Relaxed structures: Pd3Tl2Se2

One point defect at a time was put into Pd3Tl2Se2: Pd vacancy; Tl vacancy (8-fold site). The perfect cell has 28 atoms. Its lattice was held, and the atoms relaxed.

A neutral Pd vacancy in Pd3Tl2Se2 (R-3m), 28-atom cell, relaxed in r2SCAN:
{"group": "C2/m", "cell": {"a": 12.117, "b": 11.696, "c": 8.421, "beta": 92.81}, "sites": [["Pd", "2b", 0, 0.5, 0], ["Pd", "4f", 0.25, 0.25, 0.5], ["Pd", "8j", 0.1193, 0.1232, 0.2378], ["Pd", "8j", 0.1281, 0.3739, 0.2458], ["Se", "4i", 0.0314, 0.5, 0.7146], ["Se", "4i", 0.0433, 0, 0.7435], ["Se", "8j", 0.2161, 0.2572, 0.7845], ["Tl", "4g", 0, 0.2466, 0], ["Tl", "4h", 0, 0.243, 0.5], ["Tl", "4i", 0.237, 0, 0.5072], ["Tl", "4i", 0.2406, 0, 0.9958]]}

A neutral Pd vacancy in Pd3Tl2Se2 (R-3m), 28-atom cell, relaxed in PBEsol:
{"group": "C2/m", "cell": {"a": 11.898, "b": 11.527, "c": 8.283, "beta": 92.53}, "sites": [["Pd", "2b", 0, 0.5, 0], ["Pd", "4f", 0.25, 0.25, 0.5], ["Pd", "8j", 0.1193, 0.1236, 0.2411], ["Pd", "8j", 0.1273, 0.3743, 0.2474], ["Se", "4i", 0.0354, 0.5, 0.7117], ["Se", "4i", 0.0464, 0, 0.7448], ["Se", "8j", 0.2137, 0.2565, 0.7873], ["Tl", "4g", 0, 0.2462, 0], ["Tl", "4h", 0, 0.244, 0.5], ["Tl", "4i", 0.2359, 0, 0.5081], ["Tl", "4i", 0.2428, 0, 0.9987]]}

A neutral Tl vacancy (8-fold site) in Pd3Tl2Se2 (R-3m), 28-atom cell, relaxed in r2SCAN:
{"group": "R-3m", "cell": {"a": 11.696, "c": 15.091}, "sites": [["Pd", "18g", 0, 0.2527, 0.5], ["Pd", "18h", 0.0833, 0.1666, 0.1713], ["Se", "6c", 0, 0, 0.2906], ["Se", "18h", 0.0005, 0.5002, 0.717], ["Tl", "3a", 0, 0, 0], ["Tl", "9d", 0, 0.5, 0.5], ["Tl", "9e", 0, 0.5, 0]]}

A neutral Tl vacancy (8-fold site) in Pd3Tl2Se2 (R-3m), 28-atom cell, relaxed in PBEsol:
{"group": "R-3m", "cell": {"a": 11.527, "c": 14.793}, "sites": [["Pd", "18g", 0, 0.2513, 0.5], ["Pd", "18h", 0.0833, 0.1666, 0.1695], ["Se", "6c", 0, 0, 0.2924], ["Se", "18h", 0.0013, 0.5007, 0.2861], ["Tl", "3a", 0, 0, 0], ["Tl", "9d", 0, 0.5, 0.5], ["Tl", "9e", 0, 0.5, 0]]}
